Relaxed structures: YTl3

One point defect at a time was put into YTl3: Y vacancy; Y-on-Tl antisite. The perfect cell has 32 atoms. Its lattice was held, and the atoms relaxed.

A neutral Y vacancy in YTl3 (Pm-3m), 32-atom cell, relaxed in r2SCAN (VASP):
{"group": "Pm-3m", "cell": {"a": 9.466}, "sites": [["Tl", "12i", 0, 0.2437, 0.2437], ["Tl", "12j", 0.2491, 0.2491, 0.5], ["Y", "1b", 0.5, 0.5, 0.5], ["Y", "3c", 0, 0.5, 0.5], ["Y", "3d", 0, 0, 0.5]]}

A neutral Y vacancy in YTl3 (Pm-3m), 32-atom cell, relaxed in PBEsol (VASP):
{"group": "Pm-3m", "cell": {"a": 9.35}, "sites": [["Tl", "12i", 0, 0.244, 0.244], ["Tl", "12j", 0.2491, 0.2491, 0.5], ["Y", "1b", 0.5, 0.5, 0.5], ["Y", "3c", 0, 0.5, 0.5], ["Y", "3d", 0, 0, 0.5]]}

A neutral Y-on-Tl antisite in YTl3 (Pm-3m), 32-atom cell, relaxed in r2SCAN (VASP):
{"group": "P4/mmm", "cell": {"a": 9.466, "c": 9.466}, "sites": [["Tl", "1b", 0, 0, 0.5], ["Tl", "1c", 0.5, 0.5, 0], ["Tl", "1d", 0.5, 0.5, 0.5], ["Tl", "2e", 0, 0.5, 0.5], ["Tl", "2f", 0, 0.5, 0], ["Tl", "8s", 0, 0.2463, 0.242], ["Tl", "8t", 0.2482, 0.5, 0.255], ["Y", "1a", 0, 0, 0], ["Y", "4j", 0.2636, 0.2636, 0], ["Y", "4k", 0.248, 0.248, 0.5]]}

A neutral Y-on-Tl antisite in YTl3 (Pm-3m), 32-atom cell, relaxed in PBEsol (VASP):
{"group": "P4/mmm", "cell": {"a": 9.35, "c": 9.35}, "sites": [["Tl", "1b", 0, 0, 0.5], ["Tl", "1c", 0.5, 0.5, 0], ["Tl", "1d", 0.5, 0.5, 0.5], ["Tl", "2e", 0, 0.5, 0.5], ["Tl", "2f", 0, 0.5, 0], ["Tl", "8s", 0, 0.2468, 0.2427], ["Tl", "8t", 0.2482, 0.5, 0.2544], ["Y", "1a", 0, 0, 0], ["Y", "4j", 0.2622, 0.2622, 0], ["Y", "4k", 0.2484, 0.2484, 0.5]]}
